Relaxed structures from a DFT study of interstitial As in Pb2ZrTiO6 (R3m)

They can include metastable forms and reference structures, such as a clean host or a free molecule. Learned potentials proposed many of the starting structures, and made any amorphous part.

A periodic cell (AsO78Pb26Ti13Zr13, charge +1), relaxed in r2SCAN:
131
Lattice="11.4679 -3.3105 4.7477 8.6009 1.6552 -9.4954 2.867 8.2762 9.4954" pbc="T T T"
O 9.969 2.492 -7.62
Ti 8.579 1.596 -6.252
O 7.197 0.848 -5.278
O 10.06 0.805 -5.338
O 8.687 3.291 -5.32
O 12.931 0.949 -5.234
Pb 11.463 3.225 -4.84
Zr 11.456 -0.027 -3.882
Zr 17.172 -0.048 -3.876
Zr 8.65 4.903 -3.94
O 17.341 1.772 -2.973
O 12.996 -0.907 -2.877
O 18.772 -0.795 -2.861
O 12.857 4.001 -2.913
O 7.111 4.065 -2.853
O 10.159 4.076 -2.884
O 15.727 -0.826 -2.764
O 5.733 1.734 -2.835
O 11.422 1.718 -2.845
Pb 8.545 1.548 -2.473
Pb 14.268 1.699 -2.497
Pb 11.232 6.783 -2.545
Ti 17.3 3.169 -1.661
Ti 14.313 -1.613 -1.501
Ti 5.753 3.273 -1.508
Ti 11.383 3.28 -1.548
Pb 13.837 5.242 -0.836
O 15.838 2.21 -0.744
O 2.916 0.028 -0.554
O 8.636 -0.023 -0.573
O 7.139 2.378 -0.566
O 18.623 2.391 -0.564
O 4.322 2.46 -0.577
O 10.013 2.472 -0.58
O 12.91 2.515 -0.575
O 10.085 7.508 -0.564
O 14.254 -0.028 -0.498
O 11.399 4.947 -0.535
O 12.911 7.548 -0.542
O 17.09 4.806 -0.402
Pb 11.563 0.036 -0.063
Pb 17.123 0.046 -0.098
Pb 5.761 0.143 -0.098
Pb 8.645 4.987 0.005
As 15.766 4.153 0.751
Zr 2.895 1.656 0.869
Zr 8.629 1.657 0.866
Zr 14.349 1.773 0.869
Zr 11.464 6.636 0.893
O 7.167 0.687 1.847
O 12.877 0.746 1.824
O 11.478 -1.529 1.884
O 10.177 0.843 1.895
O 15.834 0.761 1.868
O 4.474 0.854 1.87
O 2.893 3.425 1.863
O 8.596 3.426 1.855
O 20.186 3.374 1.879
O 15.785 5.625 1.865
O 7.285 5.82 1.903
O 9.957 5.773 1.886
O 18.784 5.771 1.879
O 11.507 8.422 1.861
O 13.019 5.873 1.953
Pb 14.351 -1.436 2.233
Pb 5.663 3.348 2.238
Pb 8.634 -1.517 2.298
Pb 11.461 3.28 2.289
O 14.02 3.289 2.258
Pb 8.401 8.196 2.261
Pb 14.219 8.159 2.252
Pb 17.682 3.05 2.412
Ti 5.711 -0.014 3.241
Ti 11.488 0.024 3.248
Ti 14.237 4.919 3.317
Ti 8.602 4.963 3.258
Ti 20.081 5.057 3.272
O 5.855 1.686 4.112
O 4.311 4.11 4.147
O 14.506 6.689 4.134
O 10.088 -0.771 4.17
O 12.959 -0.762 4.172
O 7.245 -0.746 4.186
O 11.597 1.723 4.165
O 7.188 4.149 4.171
O 10.047 4.154 4.186
O 8.625 6.612 4.211
O 20.174 6.687 4.176
O 17.223 1.575 4.282
O 15.763 4.22 4.284
O 18.749 4.244 4.307
O 12.862 4.366 4.39
Pb 8.462 1.596 4.594
Pb 17.036 6.498 4.645
Pb 14.278 1.653 4.677
Pb 11.395 6.546 4.709
Pb 5.704 6.647 4.685
Zr 5.731 3.297 5.518
Zr 17.155 3.307 5.638
Zr 8.595 8.307 5.599
Zr 11.416 3.302 5.667
O 7.215 2.363 6.601
O 13.016 2.493 6.636
O 5.82 5.044 6.584
O 17.289 5.069 6.643
O 7.149 7.337 6.645
O 12.836 7.341 6.627
O 4.431 7.408 6.614
O 15.718 2.446 6.696
O 9.928 2.491 6.727
O 11.421 5.065 6.661
O 10.121 7.429 6.655
Pb 11.514 -0.214 6.974
Pb 14.261 4.919 7.037
Pb 8.436 5.106 6.978
Ti 14.316 1.66 7.993
Ti 11.478 6.606 7.983
Ti 5.737 6.735 7.986
O 12.919 0.817 8.933
O 12.868 5.722 8.944
O 7.162 5.763 8.931
O 10.033 5.765 8.943
O 15.751 5.779 8.914
O 14.339 3.281 8.976
O 18.606 5.775 8.962
Pb 11.526 3.362 9.457
Zr 8.68 5.094 10.348
Zr 14.375 5.019 10.359
O 12.901 4.042 11.376
O 8.57 6.687 11.479
Pb 14.34 4.969 14.188

A periodic cell (AsO78Pb26Ti13Zr13, charge +3), relaxed in r2SCAN:
131
Lattice="11.4679 -3.3105 4.7477 8.6009 1.6552 -9.4954 2.867 8.2762 9.4954" pbc="T T T"
O 9.965 2.49 -7.618
Ti 8.554 1.618 -6.28
O 7.197 0.843 -5.295
O 10.077 0.861 -5.347
O 8.694 3.297 -5.326
O 12.931 0.98 -5.233
Pb 11.363 3.201 -4.905
Zr 8.625 4.892 -3.964
Zr 11.455 -0.015 -3.908
Zr 17.136 -0.045 -3.911
O 17.382 1.756 -2.96
O 12.994 -0.896 -2.865
O 18.764 -0.806 -2.888
O 11.472 1.771 -2.876
O 10.18 4.121 -2.894
O 5.791 1.762 -2.85
O 12.948 4.081 -2.781
O 7.074 4.175 -2.845
O 15.746 -0.83 -2.746
Pb 11.209 6.755 -2.569
Pb 8.479 1.511 -2.508
Pb 14.222 1.749 -2.497
Ti 17.256 3.167 -1.736
Ti 5.691 3.261 -1.55
Ti 11.376 3.256 -1.57
Ti 14.288 -1.595 -1.534
Pb 13.803 5.23 -0.847
O 15.828 2.292 -0.689
O 2.868 0.019 -0.571
O 8.675 0.027 -0.601
O 7.138 2.433 -0.569
O 18.634 2.432 -0.593
O 4.334 2.473 -0.562
O 12.901 2.461 -0.582
O 11.54 4.98 -0.573
O 12.955 7.414 -0.577
O 10.053 7.469 -0.596
O 14.313 -0.055 -0.479
O 10.052 2.521 -0.537
O 17.107 4.882 -0.407
Pb 11.404 0.006 -0.079
Pb 17.039 0.087 -0.14
Pb 5.711 0.174 -0.11
Pb 8.598 5.005 0.006
As 15.853 4.259 0.724
Zr 2.842 1.659 0.845
Zr 8.582 1.701 0.839
Zr 14.26 1.709 0.873
Zr 11.449 6.649 0.877
O 7.169 0.695 1.846
O 20.053 3.372 1.849
O 15.783 5.674 1.799
O 11.535 8.426 1.847
O 11.531 -1.567 1.892
O 12.847 0.72 1.86
O 10.129 0.775 1.869
O 15.823 0.772 1.86
O 4.466 0.889 1.862
O 2.936 3.423 1.863
O 8.643 3.406 1.916
O 9.984 5.726 1.862
O 7.287 5.798 1.896
O 18.751 5.785 1.869
O 12.996 5.884 1.984
O 14.138 3.346 2.131
Pb 14.174 -1.467 2.198
Pb 5.512 3.348 2.18
Pb 14.171 8.178 2.227
Pb 8.587 -1.437 2.265
Pb 11.345 3.357 2.272
Pb 8.397 8.273 2.251
Pb 17.667 3.02 2.418
Ti 5.686 0.017 3.237
Ti 20.066 5.068 3.223
Ti 11.442 0.05 3.252
Ti 14.219 4.922 3.287
Ti 8.567 4.996 3.252
O 5.859 1.716 4.118
O 14.504 6.703 4.129
O 10.087 -0.838 4.161
O 12.94 -0.751 4.178
O 7.248 -0.706 4.186
O 17.243 1.646 4.202
O 11.526 1.707 4.174
O 4.301 4.139 4.163
O 18.7 4.11 4.181
O 10.081 4.193 4.179
O 8.675 6.636 4.195
O 20.118 6.629 4.205
O 7.243 4.191 4.268
O 12.895 4.294 4.35
O 15.78 4.264 4.26
Pb 8.4 1.647 4.519
Pb 16.994 6.48 4.591
Pb 5.649 6.812 4.582
Pb 11.412 -3.249 4.675
Pb 14.227 1.67 4.674
Pb 11.362 6.577 4.664
Zr 5.712 3.333 5.48
Zr 11.391 3.322 5.649
Zr 17.141 3.317 5.62
Zr 8.576 8.318 5.581
O 7.251 2.348 6.569
O 13.004 2.466 6.604
O 17.321 5.074 6.61
O 7.123 7.298 6.596
O 4.408 7.355 6.592
O 12.829 7.413 6.606
O 10.129 7.457 6.639
O 15.709 2.445 6.668
O 11.505 5.087 6.662
O 9.95 2.525 6.757
O 5.834 4.93 6.766
Pb 8.365 5.104 6.915
Pb 11.431 -0.132 6.967
Pb 14.21 4.93 7.002
Ti 14.283 1.68 7.982
Ti 11.489 6.624 7.955
Ti 5.736 6.726 7.961
O 12.902 0.852 8.933
O 14.314 3.31 8.931
O 15.823 5.698 8.936
O 18.613 5.733 8.937
O 12.943 5.832 8.93
O 7.227 5.869 8.933
O 10.097 5.818 8.958
Pb 11.42 3.274 9.42
Zr 14.322 4.995 10.348
Zr 8.721 5.192 10.313
O 12.858 4.002 11.357
O 8.586 6.735 11.492

A periodic cell (AsO78Pb26Ti13Zr13, charge +5), relaxed in r2SCAN:
131
Lattice="11.4679 -3.3105 4.7477 8.6009 1.6552 -9.4954 2.867 8.2762 9.4954" pbc="T T T"
O 9.967 2.438 -7.565
Ti 8.557 1.652 -6.242
O 7.174 0.839 -5.273
O 10.06 0.828 -5.312
O 15.811 0.896 -5.256
O 8.682 3.298 -5.286
O 12.951 0.854 -5.207
Pb 11.309 3.35 -4.891
Zr 11.406 0.001 -3.9
Zr 17.151 -0.006 -3.855
Zr 8.562 4.948 -3.892
O 11.562 1.78 -2.878
O 10.169 4.09 -2.883
O 15.729 -0.956 -2.825
O 18.734 -0.87 -2.846
O 13.003 -0.832 -2.834
O 5.79 1.741 -2.841
O 17.217 1.723 -2.762
O 7.091 4.091 -2.816
O 12.976 4.103 -2.724
Pb 14.065 1.752 -2.611
Pb 11.14 6.796 -2.58
Pb 8.41 1.629 -2.462
Ti 17.295 3.269 -1.741
Ti 14.283 -1.611 -1.538
Ti 11.351 3.226 -1.54
Ti 5.659 3.299 -1.51
Pb 13.691 5.308 -0.949
O 12.862 2.417 -0.563
O 10.017 2.466 -0.555
O 10.064 7.485 -0.552
O 2.872 0.01 -0.533
O 8.635 -0.031 -0.546
O 14.445 0.004 -0.543
O 4.322 2.439 -0.524
O 7.122 2.413 -0.543
O 18.635 2.455 -0.548
O 11.551 4.956 -0.549
O 12.98 7.381 -0.533
O 17.002 4.876 -0.36
O 15.775 2.728 -0.339
Pb 11.25 -0.022 -0.082
Pb 5.643 0.168 -0.072
Pb 17.135 0.005 -0.029
Pb 8.538 5.023 -0.002
As 15.547 4.289 0.514
Zr 14.201 1.52 0.819
Zr 2.818 1.677 0.897
Zr 8.528 1.679 0.88
Zr 11.437 6.638 0.921
O 14.521 3.462 1.731
O 15.766 5.581 1.729
O 11.516 -1.546 1.923
O 7.139 0.728 1.949
O 15.824 0.739 1.898
O 4.414 0.814 1.908
O 10.106 0.765 1.885
O 2.914 3.406 1.912
O 8.686 3.385 1.937
O 20.111 3.374 1.917
O 7.249 5.742 1.904
O 9.959 5.725 1.885
O 18.75 5.759 1.897
O 11.555 8.393 1.896
O 12.834 0.786 1.994
O 13.002 5.818 1.982
Pb 5.515 3.452 2.171
Pb 14.12 8.269 2.221
Pb 8.539 -1.49 2.327
Pb 14.165 -1.549 2.307
Pb 11.278 3.331 2.266
Pb 8.462 8.359 2.273
Pb 17.483 3.154 2.451
Ti 5.645 0.003 3.252
Ti 11.409 0.035 3.294
Ti 8.573 5.011 3.251
Ti 14.272 4.993 3.278
Ti 20.052 5.053 3.273
O 10.027 -0.834 4.221
O 12.888 -0.813 4.229
O 5.813 1.639 4.245
O 17.256 1.624 4.227
O 11.426 1.667 4.224
O 4.299 4.128 4.188
O 7.232 4.144 4.239
O 12.986 4.054 4.182
O 15.803 4.136 4.165
O 18.693 4.098 4.222
O 10.101 4.211 4.194
O 8.669 6.617 4.218
O 14.464 6.612 4.197
O 20.098 6.629 4.232
Pb 8.347 1.612 4.472
Pb 5.626 6.854 4.584
Pb 11.381 -3.253 4.706
Pb 14.256 1.711 4.682
Pb 11.322 6.594 4.664
Pb 17.092 6.646 4.679
Zr 5.751 3.347 5.466
Zr 11.429 3.318 5.613
Zr 17.143 3.357 5.637
Zr 8.563 8.299 5.598
O 7.294 2.409 6.607
O 13.006 2.439 6.624
O 11.596 5.076 6.606
O 7.103 7.296 6.615
O 4.418 7.389 6.63
O 10.098 7.37 6.65
O 15.722 2.385 6.663
O 17.212 5.063 6.668
O 12.841 7.41 6.683
O 10.004 2.528 6.816
O 5.8 4.921 6.818
Pb 14.183 4.99 7.029
Pb 8.441 5.137 6.952
Pb 11.473 -0.033 7.06
Ti 14.288 1.698 7.998
Ti 11.463 6.63 7.962
Ti 5.765 6.729 7.978
O 10.095 5.669 8.91
O 18.611 5.729 8.948
O 7.249 5.897 8.949
O 12.922 0.806 8.95
O 14.339 3.311 8.958
O 12.932 5.814 8.955
O 15.822 5.755 8.972
Pb 11.44 3.348 9.443
Zr 8.713 5.148 10.336
Zr 14.329 5.018 10.387
O 12.865 4.019 11.389
O 8.622 6.712 11.499

A periodic cell (AsO78Pb26Ti13Zr13, charge -2, atomic moments summing to 0.7 μB), relaxed in r2SCAN:
131
Lattice="11.4679 -3.3105 4.7477 8.6009 1.6552 -9.4954 2.867 8.2762 9.4954" pbc="T T T"
O 9.911 2.51 -7.638
Ti 8.584 1.693 -6.237
O 15.805 0.834 -5.321
O 7.224 0.871 -5.254
O 10.077 1.013 -5.294
O 8.657 3.396 -5.318
O 12.995 0.782 -5.231
Pb 11.343 3.221 -4.846
Zr 11.464 -0.045 -3.88
Zr 17.219 0.102 -3.853
Zr 8.568 4.968 -3.859
O 15.753 -0.912 -2.869
O 11.464 1.79 -2.942
O 10.177 4.137 -2.903
O 13.036 -0.882 -2.836
O 18.694 -0.841 -2.83
O 5.901 1.74 -2.79
O 17.199 1.79 -2.784
O 7.111 4.175 -2.759
O 12.959 4.042 -2.699
Pb 8.498 1.516 -2.48
Pb 11.346 6.7 -2.497
Pb 14.204 1.646 -2.42
Ti 14.31 -1.623 -1.455
Ti 5.729 3.295 -1.507
Ti 11.432 3.293 -1.531
Ti 17.187 3.329 -1.462
O 12.79 2.207 -0.673
O 8.558 0.008 -0.574
O 11.459 4.971 -0.574
O 10.084 7.534 -0.579
O 12.9 7.454 -0.626
O 15.896 -2.285 -0.471
O 2.855 0.015 -0.518
O 14.44 0.051 -0.539
O 4.334 2.494 -0.517
O 7.21 2.547 -0.517
O 10.028 2.496 -0.544
O 18.618 2.54 -0.498
O 15.72 2.619 -0.488
Pb 14.135 5.216 -0.439
Pb 16.998 -0.036 -0.061
Pb 8.522 4.736 -0.121
Pb 5.638 -0.112 -0.022
Pb 11.523 0.067 -0.046
Zr 11.319 6.672 0.848
Zr 8.558 1.566 0.875
Zr 2.873 1.695 0.909
Zr 17.13 6.564 0.878
Zr 14.302 1.889 0.958
O 13.348 3.743 1.211
O 15.575 5.631 1.712
O 13.022 6.157 1.756
O 15.835 0.631 1.857
O 7.066 0.716 1.887
O 10.112 0.71 1.886
O 4.383 0.773 1.919
O 12.863 0.77 1.879
O 8.56 3.314 1.914
O 20.156 3.426 1.915
O 7.471 5.645 1.864
O 18.677 5.728 1.947
O 11.466 8.434 1.895
O 11.532 -1.567 1.953
O 2.836 3.381 2.025
O 10.111 5.613 2.039
Pb 11.184 3.258 2.182
Pb 8.574 -1.663 2.31
Pb 14.277 -1.457 2.257
Pb 5.8 3.277 2.294
Pb 14.185 8.205 2.267
Pb 8.521 8.511 2.327
Pb 17.295 3.259 2.373
O 14.99 2.971 2.643
Ti 14.001 4.794 2.702
Ti 5.705 0.004 3.259
Ti 11.481 0.011 3.277
Ti 8.608 5.005 3.319
Ti 20.03 4.995 3.29
O 12.57 4.271 3.908
O 7.077 4.168 4.142
O 14.04 6.801 4.138
O 10.078 -0.839 4.224
O 12.932 -0.812 4.194
O 5.755 1.649 4.202
O 11.48 1.632 4.221
O 8.541 6.635 4.225
O 20.081 6.654 4.204
O 17.248 1.652 4.265
O 18.771 4.123 4.334
O 9.849 4.032 4.357
O 4.19 4.11 4.383
As 15.535 4.514 4.533
Pb 11.633 6.563 4.598
Pb 17.31 6.814 4.643
Pb 11.46 -3.233 4.717
Pb 14.531 1.706 4.704
Pb 8.633 1.78 4.735
Pb 5.689 6.605 4.736
Zr 5.706 3.295 5.62
Zr 11.504 3.302 5.58
Zr 8.619 8.265 5.652
Zr 17.384 3.264 5.854
O 7.359 2.537 6.609
O 13.151 2.616 6.589
O 5.835 5.063 6.625
O 11.597 5.081 6.609
O 4.37 7.376 6.634
O 7.063 7.469 6.64
O 10.076 2.388 6.663
O 10.103 7.401 6.697
O 12.806 7.477 6.678
O 15.95 2.235 6.859
O 17.433 4.956 6.931
Pb 8.523 4.967 7.035
Pb 11.479 0.062 7.085
Pb 14.17 4.896 7.099
Ti 14.377 1.63 8.042
Ti 11.425 6.602 8.003
Ti 5.698 6.723 7.982
O 12.828 0.966 8.924
O 8.682 3.368 8.882
O 7.195 5.866 8.92
O 14.396 3.338 8.962
O 10.044 5.786 8.967
O 12.867 5.832 9.011
O 15.839 5.88 9.055
Pb 11.438 3.298 9.477
Zr 14.318 5.008 10.393
O 12.819 4.118 11.39
O 8.597 6.659 11.405

A periodic cell (AsO78Pb26Ti13Zr13, atomic moments summing to 0.7 μB), relaxed in r2SCAN:
131
Lattice="11.4679 -3.3105 4.7477 8.6009 1.6552 -9.4954 2.867 8.2762 9.4954" pbc="T T T"
O 9.954 2.357 -7.679
Ti 8.572 1.673 -6.257
O 10.029 0.843 -5.344
O 7.168 0.874 -5.284
O 12.898 0.852 -5.323
O 15.757 0.853 -5.322
O 8.627 3.324 -5.337
Pb 11.554 3.306 -4.903
Zr 11.444 0.026 -3.88
Zr 17.217 0.022 -3.858
Zr 8.632 4.965 -3.881
O 11.608 1.811 -2.974
O 12.811 4.138 -3.009
O 12.954 -0.881 -2.892
O 15.644 -0.799 -2.876
O 17.209 1.771 -2.868
O 7.106 4.054 -2.884
O 18.704 -0.877 -2.849
O 5.743 1.705 -2.812
O 10.138 4.137 -2.815
Pb 11.632 6.614 -2.589
Pb 8.428 1.595 -2.496
Pb 14.394 1.611 -2.491
Ti 11.61 3.345 -1.686
Ti 14.303 -1.646 -1.501
Ti 5.692 3.325 -1.513
Ti 17.211 3.321 -1.507
O 10.127 2.076 -0.78
O 11.99 5.296 -0.797
O 8.391 -0.006 -0.56
O 14.262 0.036 -0.592
O 2.982 0.095 -0.629
O 15.817 2.435 -0.555
O 18.651 2.475 -0.575
O 13.003 2.596 -0.627
O 4.29 2.56 -0.535
O 7.171 2.557 -0.548
O 17.249 4.951 -0.539
Pb 8.167 5.344 -0.483
O 9.94 7.43 -0.537
O 12.882 7.753 -0.434
Pb 5.672 -0.029 -0.075
Pb 11.471 -0.031 -0.076
Pb 17.243 0.03 -0.052
Pb 14.267 4.956 -0.141
Pb 11.488 9.861 -0.046
As 10.153 3.597 0.296
Zr 14.378 1.649 0.833
Zr 11.439 6.584 0.828
Zr 8.506 1.621 0.903
Zr 2.863 1.684 0.872
O 15.843 0.724 1.85
O 12.746 0.89 1.849
O 9.978 5.548 1.82
O 7.242 5.739 1.755
O 11.498 -1.535 1.882
O 10.012 0.694 1.867
O 4.327 0.771 1.899
O 6.985 0.753 1.857
O 2.793 3.429 1.894
O 14.31 3.381 1.917
O 20.005 3.415 1.878
O 13.019 5.775 1.854
O 18.692 5.753 1.861
O 11.388 8.321 1.897
O 15.745 5.704 1.956
Pb 17.106 3.522 2.25
Pb 14.329 -1.691 2.287
Pb 8.561 -1.605 2.281
Pb 5.839 3.337 2.266
Pb 8.584 8.278 2.278
Pb 14.238 8.346 2.266
Pb 11.867 3.143 2.43
O 8.218 3.183 2.356
Ti 11.445 -0.055 3.233
Ti 5.714 0.012 3.233
Ti 8.632 4.907 3.172
Ti 20.094 5.058 3.212
Ti 14.345 5.062 3.25
O 17.172 1.698 4.149
O 8.597 6.693 4.064
O 10.009 -0.818 4.173
O 12.894 -0.807 4.154
O 11.399 1.635 4.219
O 5.75 1.716 4.151
O 4.234 4.202 4.23
O 15.741 4.181 4.206
O 18.565 4.211 4.15
O 14.311 6.67 4.183
O 20.022 6.653 4.189
O 9.96 4.195 4.286
O 12.929 4.209 4.263
O 7.039 4.44 4.295
Pb 8.703 1.661 4.613
Pb 5.804 6.566 4.649
Pb 11.421 6.616 4.687
Pb 17.216 6.699 4.693
Pb 14.346 1.653 4.757
Zr 5.813 3.343 5.585
Zr 11.451 3.339 5.65
Zr 17.126 3.383 5.639
Zr 8.566 8.269 5.577
O 12.957 2.448 6.629
O 15.642 2.475 6.639
O 7.08 7.33 6.563
O 10.079 7.36 6.579
O 7.253 2.477 6.666
O 9.958 2.453 6.662
O 5.552 5.065 6.717
O 11.488 5.087 6.657
O 17.231 5.093 6.663
O 4.382 7.491 6.662
O 12.769 7.486 6.651
Pb 8.637 4.978 7.044
Pb 11.469 0.063 7.058
Pb 14.259 4.996 7.067
Ti 14.326 1.682 8.019
Ti 11.437 6.645 8.005
Ti 5.704 6.651 7.999
O 12.868 0.865 8.932
O 14.271 3.373 8.92
O 7.142 5.804 8.933
O 10.001 5.772 8.909
O 15.732 5.84 8.925
O 18.625 5.868 8.935
O 12.883 5.885 8.954
Pb 11.4 3.295 9.448
Zr 8.561 4.992 10.357
Zr 14.336 4.968 10.371
O 12.774 4.154 11.395
O 8.587 6.721 11.376

A periodic cell (AsO78Pb26Ti13Zr13, charge +2, atomic moments summing to 0.7 μB), relaxed in r2SCAN:
131
Lattice="11.4679 -3.3105 4.7477 8.6009 1.6552 -9.4954 2.867 8.2762 9.4954" pbc="T T T"
O 9.963 2.487 -7.612
Ti 8.562 1.609 -6.261
O 7.191 0.849 -5.284
O 10.059 0.836 -5.333
O 8.67 3.3 -5.33
O 12.922 0.974 -5.229
Pb 11.425 3.228 -4.857
Zr 8.625 4.887 -3.952
Zr 11.448 -0.015 -3.891
Zr 17.141 -0.042 -3.888
O 12.989 -0.901 -2.865
O 18.762 -0.805 -2.879
O 11.449 1.749 -2.852
O 17.371 1.761 -2.949
O 12.895 4.046 -2.853
O 10.162 4.094 -2.888
O 15.737 -0.837 -2.751
O 5.761 1.754 -2.842
O 7.095 4.112 -2.842
Pb 11.193 6.765 -2.558
Pb 8.481 1.536 -2.492
Pb 14.23 1.736 -2.49
Ti 17.266 3.17 -1.698
Ti 11.368 3.271 -1.551
Ti 14.286 -1.599 -1.513
Ti 5.707 3.273 -1.523
Pb 13.797 5.249 -0.845
O 15.829 2.259 -0.707
O 2.882 0.035 -0.568
O 8.656 0.007 -0.584
O 7.135 2.406 -0.564
O 18.631 2.434 -0.57
O 4.324 2.46 -0.567
O 12.909 2.501 -0.575
O 11.453 4.975 -0.558
O 10.065 7.506 -0.573
O 12.927 7.487 -0.553
O 14.293 -0.039 -0.485
O 10.03 2.5 -0.546
O 17.09 4.859 -0.41
Pb 11.453 0.025 -0.063
Pb 17.059 0.059 -0.118
Pb 5.717 0.163 -0.106
Pb 8.609 4.999 0.016
As 15.811 4.215 0.736
Zr 2.852 1.657 0.863
Zr 8.587 1.681 0.856
Zr 14.288 1.735 0.88
Zr 11.445 6.645 0.889
O 12.853 0.731 1.84
O 15.769 5.66 1.831
O 11.499 -1.547 1.898
O 7.164 0.689 1.857
O 10.145 0.812 1.884
O 15.833 0.786 1.873
O 4.466 0.873 1.865
O 2.928 3.424 1.866
O 8.62 3.419 1.892
O 20.121 3.367 1.873
O 7.275 5.803 1.917
O 9.961 5.752 1.877
O 18.752 5.766 1.875
O 11.518 8.423 1.863
O 12.992 5.876 1.979
Pb 14.233 -1.472 2.228
O 14.077 3.319 2.198
Pb 5.549 3.359 2.196
Pb 14.179 8.17 2.246
Pb 8.588 -1.468 2.286
Pb 11.371 3.329 2.28
Pb 8.387 8.258 2.259
Pb 17.682 3.037 2.425
Ti 5.69 0.011 3.245
Ti 11.452 0.042 3.258
Ti 14.222 4.92 3.304
Ti 8.573 4.993 3.26
Ti 20.064 5.067 3.254
O 5.846 1.71 4.117
O 14.502 6.701 4.137
O 10.083 -0.801 4.177
O 12.945 -0.752 4.18
O 7.242 -0.714 4.197
O 11.557 1.721 4.169
O 4.309 4.139 4.156
O 7.231 4.164 4.244
O 10.071 4.178 4.182
O 8.653 6.627 4.213
O 20.134 6.666 4.19
O 17.234 1.605 4.262
O 18.721 4.176 4.259
O 15.772 4.251 4.278
O 12.881 4.338 4.383
Pb 8.414 1.645 4.555
Pb 17.001 6.489 4.621
Pb 5.647 6.751 4.633
Pb 11.427 -3.283 4.693
Pb 14.236 1.666 4.679
Pb 11.374 6.571 4.687
Zr 5.715 3.329 5.497
Zr 17.142 3.316 5.635
Zr 8.577 8.315 5.591
Zr 11.393 3.32 5.66
O 7.225 2.349 6.588
O 13.001 2.475 6.625
O 17.304 5.069 6.64
O 7.128 7.323 6.619
O 4.411 7.392 6.601
O 12.826 7.378 6.615
O 15.707 2.448 6.684
O 9.932 2.513 6.741
O 5.82 4.993 6.688
O 11.462 5.081 6.67
O 10.12 7.451 6.654
Pb 8.383 5.118 6.947
Pb 11.44 -0.164 6.977
Pb 14.212 4.932 7.017
Ti 14.286 1.676 7.989
Ti 11.471 6.62 7.972
Ti 5.721 6.73 7.972
O 12.915 0.835 8.946
O 15.792 5.736 8.935
O 7.194 5.837 8.938
O 12.907 5.794 8.937
O 18.609 5.756 8.95
O 14.327 3.299 8.957
O 10.066 5.797 8.964
Pb 11.431 3.296 9.444
Zr 8.69 5.152 10.333
Zr 14.325 5.011 10.353
O 12.867 4.022 11.368
O 8.578 6.711 11.501

A periodic cell (AsO78Pb26Ti13Zr13, charge +4, atomic moments summing to 0.8 μB), relaxed in r2SCAN:
131
Lattice="11.4679 -3.3105 4.7477 8.6009 1.6552 -9.4954 2.867 8.2762 9.4954" pbc="T T T"
O 9.956 2.43 -7.569
Ti 8.553 1.648 -6.24
O 7.158 0.832 -5.29
O 10.029 0.792 -5.312
O 15.805 0.882 -5.272
O 8.641 3.292 -5.293
O 12.936 0.872 -5.21
Pb 11.382 3.376 -4.844
Zr 11.41 0.002 -3.901
Zr 8.562 4.934 -3.904
Zr 17.142 -0.001 -3.848
O 12.994 -0.874 -2.861
O 18.727 -0.859 -2.851
O 10.125 4.051 -2.881
O 12.893 4.061 -2.856
O 15.725 -0.958 -2.824
O 5.81 1.744 -2.843
O 11.542 1.741 -2.848
O 17.19 1.745 -2.783
O 7.055 4.127 -2.832
Pb 14.056 1.776 -2.598
Pb 11.117 6.811 -2.58
Pb 8.425 1.605 -2.466
Ti 17.289 3.274 -1.714
Ti 14.279 -1.616 -1.53
Ti 11.33 3.244 -1.525
Ti 5.661 3.292 -1.508
Pb 13.657 5.322 -0.974
O 14.402 0.012 -0.556
O 7.133 2.423 -0.553
O 10.024 2.429 -0.55
O 18.665 2.45 -0.585
O 12.89 2.485 -0.571
O 2.926 0.017 -0.526
O 8.64 -0.036 -0.546
O 4.332 2.438 -0.514
O 11.414 4.94 -0.545
O 10.035 7.479 -0.546
O 12.913 7.492 -0.549
O 15.842 2.665 -0.298
O 17.099 4.847 -0.317
Pb 11.262 -0.008 -0.076
Pb 5.619 0.163 -0.076
Pb 17.122 0.013 -0.033
Pb 8.569 5.016 0.002
As 15.558 4.288 0.533
Zr 14.212 1.537 0.827
Zr 2.806 1.668 0.898
Zr 8.527 1.672 0.875
Zr 11.434 6.634 0.915
O 14.557 3.417 1.815
O 15.834 5.566 1.816
O 11.481 -1.539 1.914
O 15.793 0.69 1.902
O 4.422 0.849 1.914
O 10.101 0.778 1.897
O 2.892 3.414 1.89
O 8.7 3.392 1.913
O 20.089 3.377 1.904
O 7.256 5.74 1.908
O 9.956 5.74 1.901
O 13.021 5.821 1.938
O 18.786 5.81 1.899
O 11.525 8.389 1.894
O 7.14 0.736 1.953
O 12.811 0.789 1.964
Pb 5.516 3.398 2.175
Pb 14.112 8.235 2.228
Pb 14.181 -1.555 2.299
Pb 8.544 -1.506 2.326
Pb 11.282 3.33 2.271
Pb 8.453 8.363 2.277
Pb 17.496 3.134 2.448
Ti 5.647 -0.003 3.253
Ti 11.407 0.035 3.292
Ti 8.569 5.007 3.251
Ti 14.291 4.972 3.283
Ti 20.042 5.06 3.278
O 10.022 -0.819 4.224
O 12.893 -0.821 4.209
O 5.84 1.637 4.233
O 17.232 1.624 4.229
O 11.448 1.665 4.226
O 4.3 4.095 4.154
O 7.24 4.104 4.216
O 12.968 4.079 4.186
O 18.676 4.124 4.225
O 10.093 4.195 4.185
O 15.784 4.158 4.229
O 8.643 6.604 4.234
O 14.454 6.619 4.173
O 20.113 6.636 4.237
Pb 8.349 1.612 4.477
Pb 5.634 6.803 4.633
Pb 11.373 -3.278 4.706
Pb 14.254 1.705 4.69
Pb 11.34 6.6 4.668
Pb 17.08 6.601 4.684
Zr 5.747 3.352 5.476
Zr 11.42 3.318 5.614
Zr 8.564 8.3 5.599
Zr 17.147 3.337 5.654
O 12.996 2.45 6.639
O 11.564 5.076 6.606
O 10.123 7.399 6.639
O 4.438 7.458 6.628
O 7.243 2.439 6.674
O 15.712 2.382 6.665
O 5.773 5.017 6.688
O 17.233 5.052 6.677
O 7.131 7.328 6.652
O 12.852 7.38 6.674
O 9.972 2.532 6.787
Pb 14.198 5.01 7.023
Pb 8.416 5.126 6.957
Pb 11.47 -0.054 7.055
Ti 14.288 1.699 7.995
Ti 11.453 6.621 7.962
Ti 5.734 6.73 7.983
O 10.064 5.698 8.902
O 7.193 5.818 8.942
O 12.935 0.791 8.962
O 14.362 3.292 8.982
O 12.907 5.785 8.95
O 15.79 5.774 8.953
O 18.6 5.752 8.964
Pb 11.413 3.343 9.445
Zr 8.695 5.134 10.344
Zr 14.321 5.023 10.377
O 12.885 4.01 11.404
O 8.595 6.727 11.475
